Relaxed structures from a DFT study of Ir on Ge's site in Ge (Fd-3m)

They can include metastable forms and reference structures, such as a clean host or a free molecule. Learned potentials proposed many of the starting structures, and made any amorphous part.

A periodic cell (Ge127Ir, atomic moments summing to 0.6 μB), relaxed in r2SCAN:
128
Lattice="11.353 -11.353 0 11.353 0 11.353 0 -11.353 11.353" pbc="T T T"
Ge 10.701 -9.3 2.053
Ge 7.813 -6.394 2.13
Ge 4.96 -3.539 2.13
Ge 2.056 -0.648 2.051
Ge 12.058 -13.465 3.522
Ge 9.236 -10.646 3.524
Ge 6.384 -7.805 3.546
Ge 3.547 -4.968 3.545
Ge 10.639 -12.065 4.954
Ge 7.807 -9.226 4.955
Ge 13.485 -9.223 4.955
Ge 4.967 -6.385 4.964
Ge 10.643 -6.392 4.951
Ge 2.127 -3.544 4.953
Ge 7.806 -3.548 4.965
Ge 4.961 -0.708 4.951
Ge 12.061 -16.319 6.384
Ge 9.225 -13.481 6.38
Ge 14.9 -13.482 6.375
Ge 6.386 -10.643 6.384
Ge 12.061 -10.644 6.374
Ge 3.551 -7.802 6.391
Ge 9.223 -7.806 6.375
Ge 6.386 -4.966 6.382
Ge 10.645 -14.898 7.797
Ge 7.808 -12.061 7.796
Ge 13.482 -12.062 7.791
Ge 4.966 -9.221 7.808
Ge 10.643 -9.225 7.791
Ge 16.317 -9.224 7.797
Ge 2.132 -6.389 7.809
Ge 7.806 -6.387 7.796
Ge 13.482 -6.389 7.798
Ge 4.966 -3.546 7.796
Ge 10.639 -3.54 7.813
Ge 7.81 -0.712 7.812
Ge 12.075 -19.167 9.249
Ge 9.228 -16.315 9.221
Ge 14.905 -16.318 9.223
Ge 6.392 -13.479 9.22
Ge 12.065 -13.478 9.22
Ge 17.737 -13.486 9.224
Ge 3.544 -10.63 9.245
Ge 9.226 -10.64 9.218
Ge 14.897 -10.645 9.218
Ge 6.388 -7.801 9.223
Ge 12.06 -7.809 9.219
Ge 9.22 -4.968 9.224
Ge 10.649 -17.733 10.637
Ge 7.811 -14.896 10.64
Ge 13.482 -14.899 10.636
Ge 4.974 -12.058 10.635
Ge 10.644 -12.06 10.635
Ge 16.318 -12.062 10.635
Ge 7.807 -9.223 10.636
Ge 13.479 -9.227 10.636
Ge 19.148 -9.226 10.636
Ge 4.985 -6.368 10.637
Ge 10.643 -6.388 10.635
Ge 16.316 -6.39 10.64
Ge 7.788 -3.565 10.638
Ge 13.48 -3.557 10.636
Ge 2.143 -9.218 10.728
Ge 10.636 -0.71 10.753
Ir 12.068 -21.989 11.994
Ge 9.239 -19.175 12.039
Ge 6.386 -16.319 12.047
Ge 3.532 -13.466 12.038
Ge 14.938 -19.122 12.062
Ge 12.068 -16.318 12.065
Ge 17.738 -16.32 12.059
Ge 9.229 -13.477 12.066
Ge 14.9 -13.481 12.062
Ge 20.539 -13.518 12.068
Ge 6.389 -10.639 12.065
Ge 12.062 -10.644 12.064
Ge 17.736 -10.649 12.066
Ge 9.225 -7.805 12.062
Ge 14.896 -7.809 12.064
Ge 12.056 -4.969 12.066
Ge 13.491 -17.735 13.478
Ge 10.648 -14.899 13.478
Ge 16.32 -14.901 13.476
Ge 7.808 -12.059 13.479
Ge 13.482 -12.062 13.48
Ge 19.152 -12.071 13.482
Ge 4.972 -9.215 13.478
Ge 10.644 -9.223 13.48
Ge 16.317 -9.227 13.478
Ge 7.804 -6.385 13.475
Ge 13.478 -6.388 13.478
Ge 10.634 -3.552 13.482
Ge 14.881 -21.992 14.869
Ge 12.069 -19.18 14.868
Ge 17.745 -19.157 14.905
Ge 9.225 -16.319 14.898
Ge 14.903 -16.314 14.905
Ge 20.575 -16.327 14.905
Ge 6.388 -13.481 14.899
Ge 12.062 -13.479 14.906
Ge 17.732 -13.484 14.906
Ge 9.228 -10.644 14.906
Ge 14.898 -10.642 14.907
Ge 12.063 -7.807 14.906
Ge 16.321 -17.739 16.316
Ge 13.483 -14.895 16.323
Ge 19.156 -14.903 16.317
Ge 10.647 -12.059 16.325
Ge 16.314 -12.063 16.324
Ge 7.812 -9.224 16.323
Ge 13.48 -9.225 16.327
Ge 10.642 -6.392 16.323
Ge 17.739 -21.994 17.737
Ge 14.9 -19.159 17.733
Ge 12.066 -16.32 17.738
Ge 17.739 -16.321 17.741
Ge 9.223 -13.482 17.742
Ge 20.582 -19.163 17.754
Ge 14.896 -13.477 17.753
Ge 12.063 -10.643 17.755
Ge 19.159 -17.738 19.159
Ge 16.322 -14.899 19.158
Ge 13.479 -12.056 19.181
Ge 10.649 -9.228 19.181
Ge 20.589 -22.003 20.608
Ge 17.733 -19.158 20.571
Ge 14.901 -16.324 20.571
Ge 12.057 -13.466 20.611

A periodic cell (Ge127Ir, charge -1), relaxed in r2SCAN:
128
Lattice="11.353 -11.353 0 11.353 0 11.353 0 -11.353 11.353" pbc="T T T"
Ge 2.044 -0.622 2.035
Ge 10.703 -9.291 2.091
Ge 7.81 -6.39 2.127
Ge 4.96 -3.537 2.121
Ge 12.074 -13.455 3.522
Ge 9.229 -10.63 3.542
Ge 6.389 -7.802 3.549
Ge 3.549 -4.958 3.546
Ge 10.642 -12.062 4.953
Ge 7.806 -9.225 4.97
Ge 13.482 -9.223 4.952
Ge 4.968 -6.381 4.964
Ge 10.647 -6.387 4.968
Ge 2.124 -3.534 4.956
Ge 7.806 -3.545 4.964
Ge 4.957 -0.702 4.955
Ge 12.069 -16.317 6.386
Ge 9.229 -13.478 6.386
Ge 14.902 -13.48 6.379
Ge 6.386 -10.639 6.387
Ge 12.062 -10.642 6.374
Ge 3.555 -7.799 6.391
Ge 9.223 -7.801 6.382
Ge 6.388 -4.963 6.384
Ge 10.646 -14.903 7.807
Ge 7.806 -12.059 7.806
Ge 13.481 -12.061 7.801
Ge 4.974 -9.224 7.808
Ge 10.646 -9.224 7.801
Ge 16.321 -9.226 7.808
Ge 2.13 -6.387 7.81
Ge 7.809 -6.382 7.805
Ge 13.48 -6.384 7.806
Ge 4.968 -3.544 7.804
Ge 10.649 -3.548 7.813
Ge 7.81 -0.708 7.816
Ge 9.234 -16.326 9.235
Ge 14.905 -16.318 9.222
Ge 6.387 -13.475 9.233
Ge 12.067 -13.482 9.225
Ge 17.739 -13.481 9.225
Ge 3.544 -10.629 9.236
Ge 9.226 -10.639 9.224
Ge 14.899 -10.646 9.226
Ge 6.388 -7.799 9.221
Ge 12.058 -7.803 9.224
Ge 9.224 -4.963 9.223
Ge 12.085 -19.179 9.251
Ge 7.808 -14.902 10.646
Ge 13.485 -14.903 10.65
Ge 4.958 -12.059 10.648
Ge 10.649 -12.06 10.646
Ge 7.808 -9.22 10.647
Ge 13.481 -9.223 10.646
Ge 4.973 -6.383 10.644
Ge 10.644 -6.382 10.649
Ge 16.323 -6.385 10.648
Ge 7.808 -3.547 10.646
Ge 13.482 -3.532 10.646
Ge 10.65 -17.757 10.652
Ge 16.321 -12.062 10.651
Ge 2.107 -9.28 10.702
Ge 19.174 -9.228 10.652
Ge 10.704 -0.672 10.721
Ir 12.044 -21.958 12.031
Ge 9.246 -19.18 12.083
Ge 14.898 -19.163 12.059
Ge 6.388 -16.317 12.067
Ge 12.066 -16.326 12.065
Ge 17.74 -16.316 12.07
Ge 3.528 -13.456 12.074
Ge 9.228 -13.48 12.064
Ge 14.902 -13.482 12.07
Ge 20.583 -13.473 12.065
Ge 6.383 -10.637 12.063
Ge 12.064 -10.64 12.071
Ge 17.745 -10.644 12.069
Ge 9.225 -7.8 12.068
Ge 14.9 -7.803 12.067
Ge 12.061 -4.956 12.064
Ge 13.482 -17.752 13.486
Ge 10.648 -14.903 13.485
Ge 16.321 -14.904 13.493
Ge 7.805 -12.059 13.482
Ge 13.483 -12.063 13.493
Ge 19.166 -12.063 13.492
Ge 4.961 -9.221 13.487
Ge 10.643 -9.222 13.493
Ge 16.321 -9.226 13.487
Ge 7.805 -6.383 13.492
Ge 13.479 -6.381 13.485
Ge 10.643 -3.538 13.489
Ge 14.877 -22.005 14.874
Ge 12.048 -19.167 14.89
Ge 17.739 -19.159 14.907
Ge 9.224 -16.322 14.901
Ge 14.897 -16.325 14.904
Ge 20.581 -16.318 14.908
Ge 6.382 -13.479 14.899
Ge 12.061 -13.483 14.911
Ge 17.738 -13.48 14.907
Ge 9.223 -10.645 14.91
Ge 14.901 -10.64 14.911
Ge 12.065 -7.802 14.91
Ge 16.32 -17.741 16.328
Ge 13.485 -14.903 16.33
Ge 19.159 -14.901 16.328
Ge 10.646 -12.062 16.335
Ge 16.32 -12.064 16.332
Ge 7.806 -9.223 16.332
Ge 13.481 -9.224 16.336
Ge 10.643 -6.386 16.333
Ge 17.738 -22.001 17.741
Ge 14.896 -19.163 17.739
Ge 12.058 -16.317 17.741
Ge 17.738 -16.32 17.748
Ge 9.221 -13.485 17.747
Ge 20.581 -19.161 17.756
Ge 14.898 -13.48 17.753
Ge 12.063 -10.643 17.761
Ge 19.159 -17.74 19.171
Ge 16.321 -14.901 19.173
Ge 13.484 -12.064 19.182
Ge 10.646 -9.225 19.186
Ge 20.602 -22.015 20.609
Ge 17.743 -19.165 20.588
Ge 14.895 -16.318 20.587
Ge 12.047 -13.465 20.597

A periodic cell (Ge127Ir, charge +1), relaxed in r2SCAN:
128
Lattice="11.353 -11.353 0 11.353 0 11.353 0 -11.353 11.353" pbc="T T T"
Ge 10.683 -9.263 2.098
Ge 7.808 -6.387 2.143
Ge 4.967 -3.548 2.143
Ge 2.09 -0.671 2.094
Ge 12.049 -13.481 3.547
Ge 9.224 -10.653 3.548
Ge 6.376 -7.808 3.543
Ge 3.545 -4.977 3.544
Ge 10.642 -12.061 4.97
Ge 7.8 -9.21 4.97
Ge 13.482 -9.223 4.97
Ge 4.967 -6.387 4.974
Ge 10.63 -6.382 4.969
Ge 2.143 -3.553 4.97
Ge 7.808 -3.548 4.975
Ge 4.973 -0.725 4.969
Ge 12.051 -16.322 6.386
Ge 9.219 -13.484 6.383
Ge 14.899 -13.48 6.392
Ge 6.382 -10.652 6.386
Ge 12.062 -10.643 6.384
Ge 3.54 -7.813 6.381
Ge 9.226 -7.806 6.391
Ge 6.386 -4.967 6.388
Ge 10.642 -14.897 7.806
Ge 7.807 -12.061 7.805
Ge 13.48 -12.059 7.805
Ge 4.965 -9.212 7.808
Ge 10.648 -9.226 7.805
Ge 16.319 -9.224 7.804
Ge 2.14 -6.389 7.809
Ge 7.804 -6.385 7.806
Ge 13.482 -6.388 7.804
Ge 4.97 -3.551 7.807
Ge 10.632 -3.546 7.809
Ge 7.81 -0.722 7.81
Ge 12.046 -19.162 9.229
Ge 9.219 -16.318 9.218
Ge 14.895 -16.314 9.23
Ge 6.387 -13.485 9.217
Ge 12.061 -13.477 9.221
Ge 17.733 -13.476 9.229
Ge 3.545 -10.66 9.227
Ge 9.228 -10.644 9.221
Ge 14.898 -10.64 9.221
Ge 6.391 -7.81 9.228
Ge 12.065 -7.808 9.221
Ge 9.229 -4.972 9.228
Ge 10.64 -17.733 10.644
Ge 7.806 -14.899 10.643
Ge 13.474 -14.896 10.644
Ge 4.973 -12.065 10.644
Ge 10.646 -12.06 10.642
Ge 16.315 -12.056 10.644
Ge 7.812 -9.231 10.643
Ge 13.481 -9.226 10.642
Ge 19.154 -9.222 10.645
Ge 4.966 -6.388 10.63
Ge 10.651 -6.392 10.643
Ge 16.319 -6.387 10.643
Ge 13.483 -3.553 10.643
Ge 7.808 -3.547 10.63
Ge 2.099 -9.259 10.684
Ge 10.679 -0.678 10.685
Ir 12.064 -21.996 12.056
Ge 9.231 -19.164 12.052
Ge 14.901 -19.157 12.083
Ge 6.386 -16.319 12.056
Ge 12.061 -16.317 12.063
Ge 17.739 -16.32 12.066
Ge 3.543 -13.476 12.05
Ge 9.226 -13.479 12.057
Ge 14.898 -13.479 12.056
Ge 20.576 -13.481 12.082
Ge 6.389 -10.644 12.062
Ge 12.063 -10.643 12.06
Ge 17.737 -10.642 12.062
Ge 9.227 -7.807 12.057
Ge 14.9 -7.807 12.057
Ge 12.064 -4.97 12.062
Ge 13.481 -17.733 13.485
Ge 10.647 -14.893 13.478
Ge 16.317 -14.898 13.474
Ge 7.813 -12.06 13.478
Ge 13.481 -12.062 13.477
Ge 19.151 -12.06 13.485
Ge 4.975 -9.226 13.484
Ge 10.645 -9.225 13.476
Ge 16.313 -9.228 13.477
Ge 7.809 -6.389 13.474
Ge 13.48 -6.394 13.477
Ge 10.645 -3.555 13.482
Ge 14.9 -21.984 14.9
Ge 12.073 -19.158 14.9
Ge 17.742 -19.152 14.899
Ge 9.229 -16.31 14.897
Ge 14.906 -16.316 14.899
Ge 20.572 -16.322 14.899
Ge 6.397 -13.48 14.897
Ge 12.065 -13.478 14.897
Ge 17.735 -13.486 14.898
Ge 9.228 -10.641 14.897
Ge 14.897 -10.645 14.897
Ge 12.061 -7.808 14.897
Ge 16.321 -17.738 16.315
Ge 13.482 -14.9 16.315
Ge 19.159 -14.9 16.314
Ge 10.651 -12.056 16.314
Ge 16.319 -12.063 16.314
Ge 7.808 -9.224 16.314
Ge 13.476 -9.231 16.315
Ge 10.644 -6.389 16.314
Ge 17.743 -21.987 17.739
Ge 14.906 -19.154 17.736
Ge 20.572 -19.153 17.733
Ge 12.07 -16.316 17.739
Ge 17.74 -16.318 17.732
Ge 9.234 -13.474 17.734
Ge 14.905 -13.486 17.733
Ge 12.063 -10.643 17.742
Ge 19.156 -17.738 19.154
Ge 16.322 -14.902 19.153
Ge 13.486 -12.067 19.153
Ge 10.64 -9.221 19.152
Ge 20.583 -21.981 20.583
Ge 17.738 -19.154 20.572
Ge 14.905 -16.32 20.571
Ge 12.078 -13.478 20.581

A periodic cell (Ge127Ir, charge -2, atomic moments summing to 0.6 μB), relaxed in r2SCAN:
128
Lattice="11.353 -11.353 0 11.353 0 11.353 0 -11.353 11.353" pbc="T T T"
Ge 10.697 -9.275 2.039
Ge 7.804 -6.384 2.125
Ge 4.971 -3.55 2.125
Ge 2.081 -0.662 2.066
Ge 12.089 -13.473 3.531
Ge 9.248 -10.627 3.519
Ge 6.392 -7.803 3.546
Ge 3.553 -4.962 3.548
Ge 10.65 -12.064 4.944
Ge 13.484 -9.23 4.943
Ge 7.816 -9.231 4.959
Ge 4.969 -6.389 4.963
Ge 10.651 -6.395 4.96
Ge 2.126 -3.547 4.963
Ge 7.81 -3.548 4.965
Ge 4.966 -0.707 4.963
Ge 12.067 -16.316 6.38
Ge 9.232 -13.475 6.379
Ge 14.905 -13.485 6.377
Ge 6.387 -10.638 6.383
Ge 12.063 -10.643 6.372
Ge 3.554 -7.8 6.391
Ge 9.224 -7.803 6.377
Ge 6.387 -4.966 6.379
Ge 10.646 -14.903 7.803
Ge 7.806 -12.062 7.803
Ge 13.485 -12.065 7.797
Ge 4.967 -9.23 7.813
Ge 10.647 -9.226 7.8
Ge 16.322 -9.226 7.801
Ge 2.126 -6.38 7.8
Ge 7.807 -6.387 7.801
Ge 13.482 -6.383 7.801
Ge 4.969 -3.549 7.801
Ge 10.65 -3.546 7.812
Ge 7.801 -0.704 7.802
Ge 12.084 -19.163 9.232
Ge 9.23 -16.322 9.226
Ge 14.905 -16.322 9.216
Ge 6.385 -13.475 9.228
Ge 12.069 -13.484 9.22
Ge 17.742 -13.484 9.216
Ge 3.526 -10.625 9.249
Ge 9.224 -10.639 9.222
Ge 14.904 -10.648 9.219
Ge 6.385 -7.801 9.219
Ge 12.061 -7.802 9.222
Ge 9.222 -4.964 9.218
Ge 10.641 -17.756 10.641
Ge 7.804 -14.907 10.643
Ge 13.486 -14.909 10.645
Ge 4.951 -12.067 10.647
Ge 10.647 -12.067 10.643
Ge 16.329 -12.066 10.645
Ge 7.804 -9.222 10.647
Ge 13.49 -9.224 10.642
Ge 19.174 -9.221 10.641
Ge 4.967 -6.389 10.645
Ge 10.646 -6.38 10.645
Ge 16.328 -6.381 10.644
Ge 7.813 -3.543 10.644
Ge 13.489 -3.528 10.648
Ge 2.047 -9.28 10.705
Ge 10.704 -0.628 10.705
Ge 14.881 -19.177 12.041
Ge 20.6 -13.46 12.043
Ir 12.069 -22 12.075
Ge 9.228 -19.162 12.08
Ge 6.387 -16.318 12.071
Ge 12.062 -16.332 12.057
Ge 17.741 -16.317 12.059
Ge 3.545 -13.475 12.09
Ge 9.221 -13.483 12.06
Ge 14.907 -13.486 12.06
Ge 6.375 -10.639 12.058
Ge 12.064 -10.641 12.06
Ge 17.752 -10.643 12.059
Ge 9.223 -7.798 12.063
Ge 14.905 -7.798 12.062
Ge 12.063 -4.952 12.06
Ge 13.486 -17.754 13.481
Ge 10.646 -14.908 13.479
Ge 16.326 -14.905 13.489
Ge 7.799 -12.064 13.479
Ge 13.486 -12.066 13.482
Ge 19.174 -12.067 13.483
Ge 4.951 -9.223 13.482
Ge 10.645 -9.224 13.487
Ge 16.328 -9.226 13.479
Ge 7.803 -6.382 13.489
Ge 13.483 -6.378 13.481
Ge 10.644 -3.532 13.484
Ge 14.892 -22.022 14.883
Ge 12.047 -19.179 14.872
Ge 17.735 -19.164 14.9
Ge 9.222 -16.324 14.899
Ge 14.895 -16.323 14.902
Ge 20.583 -16.315 14.901
Ge 6.383 -13.485 14.901
Ge 12.058 -13.482 14.901
Ge 17.743 -13.475 14.903
Ge 9.22 -10.647 14.9
Ge 14.901 -10.637 14.899
Ge 12.067 -7.8 14.902
Ge 16.321 -17.741 16.324
Ge 13.483 -14.9 16.327
Ge 19.16 -14.902 16.325
Ge 10.644 -12.063 16.329
Ge 16.319 -12.061 16.326
Ge 7.807 -9.224 16.325
Ge 13.484 -9.224 16.33
Ge 10.645 -6.386 16.327
Ge 17.737 -21.999 17.733
Ge 14.893 -19.164 17.731
Ge 20.583 -19.164 17.744
Ge 12.056 -16.318 17.735
Ge 17.74 -16.321 17.745
Ge 9.219 -13.484 17.745
Ge 14.897 -13.476 17.749
Ge 12.06 -10.64 17.751
Ge 19.163 -17.745 19.164
Ge 16.321 -14.901 19.165
Ge 13.481 -12.06 19.179
Ge 10.644 -9.223 19.181
Ge 20.586 -22.015 20.587
Ge 17.739 -19.162 20.579
Ge 14.895 -16.316 20.581
Ge 12.046 -13.459 20.601

A periodic cell (Ge127Ir, atomic moments summing to 0.6 μB), relaxed in r2SCAN:
128
Lattice="11.353 -11.353 0 11.353 0 11.353 0 -11.353 11.353" pbc="T T T"
Ge 10.693 -9.273 2.087
Ge 7.809 -6.388 2.127
Ge 4.961 -3.542 2.125
Ge 2.07 -0.651 2.064
Ge 12.057 -13.468 3.53
Ge 9.23 -10.644 3.537
Ge 6.387 -7.805 3.544
Ge 3.547 -4.965 3.543
Ge 10.639 -12.064 4.96
Ge 7.808 -9.221 4.964
Ge 13.484 -9.221 4.96
Ge 4.967 -6.386 4.963
Ge 10.642 -6.388 4.962
Ge 2.129 -3.542 4.957
Ge 7.804 -3.547 4.963
Ge 4.961 -0.71 4.958
Ge 12.06 -16.319 6.381
Ge 9.222 -13.484 6.381
Ge 14.902 -13.483 6.379
Ge 6.385 -10.645 6.381
Ge 12.062 -10.643 6.374
Ge 3.547 -7.804 6.386
Ge 9.223 -7.802 6.381
Ge 6.386 -4.967 6.38
Ge 10.644 -14.901 7.801
Ge 7.807 -12.061 7.8
Ge 13.481 -12.062 7.794
Ge 4.97 -9.22 7.805
Ge 10.646 -9.226 7.795
Ge 16.321 -9.227 7.801
Ge 2.132 -6.386 7.807
Ge 7.804 -6.385 7.802
Ge 13.48 -6.386 7.8
Ge 10.641 -3.55 7.806
Ge 4.969 -3.549 7.801
Ge 7.807 -0.714 7.808
Ge 12.064 -19.171 9.236
Ge 9.226 -16.319 9.224
Ge 14.901 -16.317 9.223
Ge 6.39 -13.481 9.222
Ge 12.064 -13.48 9.215
Ge 17.736 -13.481 9.222
Ge 3.543 -10.643 9.23
Ge 9.226 -10.641 9.216
Ge 14.899 -10.645 9.216
Ge 6.388 -7.805 9.223
Ge 12.06 -7.806 9.216
Ge 9.224 -4.969 9.221
Ge 10.645 -17.743 10.643
Ge 7.809 -14.899 10.644
Ge 13.48 -14.898 10.64
Ge 4.968 -12.063 10.64
Ge 10.645 -12.063 10.635
Ge 16.317 -12.061 10.642
Ge 7.81 -9.226 10.641
Ge 13.481 -9.225 10.636
Ge 19.161 -9.226 10.643
Ge 4.969 -6.386 10.638
Ge 10.646 -6.389 10.641
Ge 16.317 -6.391 10.643
Ge 7.807 -3.547 10.636
Ge 13.482 -3.547 10.64
Ge 2.095 -9.271 10.69
Ge 10.692 -0.675 10.691
Ir 12.052 -21.984 12.048
Ge 9.236 -19.17 12.059
Ge 14.896 -19.164 12.066
Ge 6.385 -16.32 12.055
Ge 12.064 -16.321 12.059
Ge 17.739 -16.316 12.069
Ge 3.535 -13.468 12.053
Ge 9.228 -13.478 12.061
Ge 14.895 -13.476 12.059
Ge 20.583 -13.475 12.067
Ge 6.386 -10.641 12.058
Ge 12.062 -10.643 12.056
Ge 17.738 -10.644 12.06
Ge 9.229 -7.809 12.06
Ge 14.896 -7.808 12.062
Ge 12.059 -4.965 12.058
Ge 13.484 -17.74 13.482
Ge 10.648 -14.9 13.48
Ge 16.315 -14.897 13.48
Ge 7.807 -12.059 13.479
Ge 13.478 -12.059 13.484
Ge 19.158 -12.063 13.483
Ge 4.969 -9.223 13.482
Ge 10.647 -9.228 13.484
Ge 16.319 -9.226 13.481
Ge 7.808 -6.391 13.477
Ge 13.478 -6.385 13.48
Ge 10.641 -3.549 13.483
Ge 14.888 -21.992 14.883
Ge 12.065 -19.164 14.89
Ge 17.741 -19.156 14.901
Ge 9.226 -16.32 14.896
Ge 14.902 -16.318 14.9
Ge 20.573 -16.322 14.899
Ge 6.384 -13.479 14.895
Ge 12.061 -13.479 14.903
Ge 17.737 -13.483 14.899
Ge 9.226 -10.645 14.903
Ge 14.898 -10.642 14.902
Ge 12.063 -7.805 14.903
Ge 16.322 -17.737 16.319
Ge 13.483 -14.901 16.32
Ge 19.156 -14.903 16.318
Ge 10.647 -12.061 16.327
Ge 16.32 -12.063 16.319
Ge 7.807 -9.224 16.32
Ge 13.48 -9.226 16.325
Ge 10.642 -6.386 16.32
Ge 17.74 -21.995 17.734
Ge 14.903 -19.156 17.736
Ge 20.576 -19.156 17.74
Ge 12.064 -16.319 17.734
Ge 17.739 -16.32 17.742
Ge 9.224 -13.484 17.739
Ge 14.903 -13.482 17.739
Ge 12.064 -10.642 17.75
Ge 19.159 -17.74 19.163
Ge 16.32 -14.901 19.162
Ge 13.486 -12.066 19.164
Ge 10.642 -9.222 19.164
Ge 20.59 -21.998 20.59
Ge 17.738 -19.16 20.576
Ge 14.9 -16.322 20.575
Ge 12.063 -13.476 20.583

A periodic cell (Ge53Ir, charge +1), relaxed in HSE06:
54
Lattice="8.5147 -8.5147 0 8.5147 0 8.5147 0 -8.5147 8.5147" pbc="T T T"
Ge 7.815 -6.379 2.126
Ge 2.137 -0.698 2.124
Ge 4.975 -3.539 2.174
Ge 9.21 -10.64 3.555
Ge 6.384 -7.814 3.554
Ge 3.546 -4.967 3.566
Ge 7.813 -9.212 4.974
Ge 4.962 -6.37 4.992
Ge 10.654 -6.38 4.977
Ge 2.147 -3.55 4.994
Ge 7.802 -3.53 4.99
Ge 4.988 -0.707 4.991
Ge 9.198 -13.481 6.403
Ge 6.394 -10.633 6.381
Ge 12.067 -10.624 6.4
Ge 3.546 -7.827 6.403
Ge 9.233 -7.796 6.393
Ge 6.4 -4.965 6.4
Ge 7.809 -12.037 7.81
Ge 4.992 -9.218 7.809
Ge 10.646 -9.212 7.809
Ge 7.818 -6.381 7.809
Ge 13.473 -6.374 7.809
Ge 10.655 -3.556 7.809
Ge 4.974 -3.539 7.79
Ge 2.077 -6.438 7.869
Ge 7.87 -0.646 7.864
Ge 6.38 -13.459 9.202
Ge 12.064 -13.479 9.225
Ge 3.571 -10.649 9.2
Ge 9.232 -10.629 9.235
Ge 14.916 -10.628 9.227
Ge 6.401 -7.796 9.234
Ge 12.065 -7.797 9.234
Ge 9.233 -4.963 9.235
Ir 9.23 -16.314 9.302
Ge 10.657 -12.046 10.634
Ge 7.816 -9.213 10.647
Ge 13.483 -9.219 10.636
Ge 4.983 -6.371 10.634
Ge 10.648 -6.38 10.648
Ge 7.811 -3.545 10.637
Ge 12.083 -16.287 12.067
Ge 9.262 -13.465 12.068
Ge 14.905 -13.465 12.064
Ge 6.405 -10.625 12.079
Ge 12.077 -10.639 12.064
Ge 9.233 -7.797 12.07
Ge 13.49 -12.053 13.48
Ge 10.655 -9.218 13.472
Ge 7.812 -6.374 13.471
Ge 14.919 -16.276 14.916
Ge 12.074 -13.471 14.896
Ge 9.269 -10.628 14.914

A periodic cell (Ge53Ir, net moment 1 μB), relaxed in HSE06:
54
Lattice="8.5147 -8.5147 0 8.5147 0 8.5147 0 -8.5147 8.5147" pbc="T T T"
Ge 7.854 -6.441 2.079
Ge 4.975 -3.539 2.149
Ge 2.077 -0.654 2.077
Ge 9.223 -10.63 3.537
Ge 6.393 -7.801 3.539
Ge 3.552 -4.961 3.564
Ge 7.812 -9.214 4.955
Ge 4.975 -6.374 4.974
Ge 10.652 -6.38 4.959
Ge 2.139 -3.54 4.976
Ge 7.81 -3.537 4.98
Ge 4.976 -0.704 4.979
Ge 9.243 -13.478 6.421
Ge 6.4 -10.63 6.383
Ge 12.067 -10.632 6.398
Ge 3.556 -7.783 6.418
Ge 9.232 -7.797 6.387
Ge 6.396 -4.962 6.398
Ge 7.821 -12.039 7.802
Ge 4.992 -9.209 7.8
Ge 10.647 -9.212 7.806
Ge 7.817 -6.382 7.806
Ge 13.471 -6.379 7.802
Ge 10.649 -3.556 7.804
Ge 4.974 -3.54 7.794
Ge 2.159 -6.367 7.908
Ge 7.797 -0.708 7.935
Ir 9.236 -16.305 9.178
Ge 6.398 -13.477 9.195
Ge 12.106 -13.439 9.238
Ge 14.87 -10.673 9.244
Ge 3.553 -10.629 9.195
Ge 9.235 -10.629 9.241
Ge 6.401 -7.795 9.241
Ge 12.064 -7.798 9.241
Ge 9.23 -4.964 9.241
Ge 10.663 -12.044 10.645
Ge 13.479 -9.225 10.648
Ge 4.986 -6.367 10.645
Ge 7.804 -3.549 10.648
Ge 7.82 -9.209 10.655
Ge 10.646 -6.383 10.654
Ge 12.065 -16.302 12.047
Ge 9.245 -13.482 12.046
Ge 14.915 -13.478 12.089
Ge 6.399 -10.631 12.078
Ge 12.065 -10.629 12.089
Ge 9.233 -7.796 12.094
Ge 13.491 -12.053 13.485
Ge 10.653 -9.208 13.512
Ge 7.819 -6.378 13.512
Ge 14.917 -16.311 14.938
Ge 12.067 -13.476 14.895
Ge 9.236 -10.622 14.941

A periodic cell (Ge53Ir, charge -1), relaxed in HSE06:
54
Lattice="8.5147 -8.5147 0 8.5147 0 8.5147 0 -8.5147 8.5147" pbc="T T T"
Ge 7.928 -6.536 1.963
Ge 1.986 -0.575 1.962
Ge 4.968 -3.545 2.098
Ge 9.246 -10.604 3.482
Ge 6.418 -7.781 3.486
Ge 3.555 -4.957 3.545
Ge 7.803 -9.225 4.911
Ge 4.983 -6.392 4.935
Ge 10.645 -6.386 4.919
Ge 2.118 -3.536 4.939
Ge 4.958 -0.699 4.948
Ge 7.82 -3.55 4.953
Ge 9.295 -13.489 6.437
Ge 6.407 -10.627 6.376
Ge 12.056 -10.641 6.369
Ge 9.222 -7.807 6.354
Ge 3.555 -7.734 6.429
Ge 6.391 -4.972 6.368
Ge 7.827 -12.055 7.784
Ge 4.98 -9.206 7.781
Ge 10.637 -9.219 7.788
Ge 7.811 -6.392 7.788
Ge 13.467 -6.395 7.788
Ge 4.961 -3.554 7.763
Ge 10.63 -3.557 7.791
Ge 2.241 -6.299 7.975
Ge 7.708 -0.782 8.04
Ir 9.234 -16.306 8.962
Ge 6.419 -13.511 9.184
Ge 3.519 -10.608 9.184
Ge 9.229 -10.635 9.238
Ge 6.394 -7.8 9.237
Ge 12.056 -7.812 9.237
Ge 9.217 -4.973 9.238
Ge 12.156 -13.389 9.267
Ge 14.795 -10.748 9.266
Ge 10.654 -12.045 10.661
Ge 7.816 -9.213 10.659
Ge 13.463 -9.24 10.663
Ge 4.986 -6.374 10.661
Ge 10.634 -6.396 10.655
Ge 7.789 -3.565 10.663
Ge 12.025 -16.341 11.999
Ge 9.205 -13.525 11.997
Ge 14.922 -13.505 12.119
Ge 6.381 -10.65 12.064
Ge 12.039 -10.623 12.12
Ge 9.226 -7.803 12.118
Ge 13.484 -12.061 13.493
Ge 10.635 -9.207 13.564
Ge 7.819 -6.398 13.564
Ge 12.045 -13.494 14.889
Ge 14.91 -16.376 14.965
Ge 9.17 -10.618 14.973
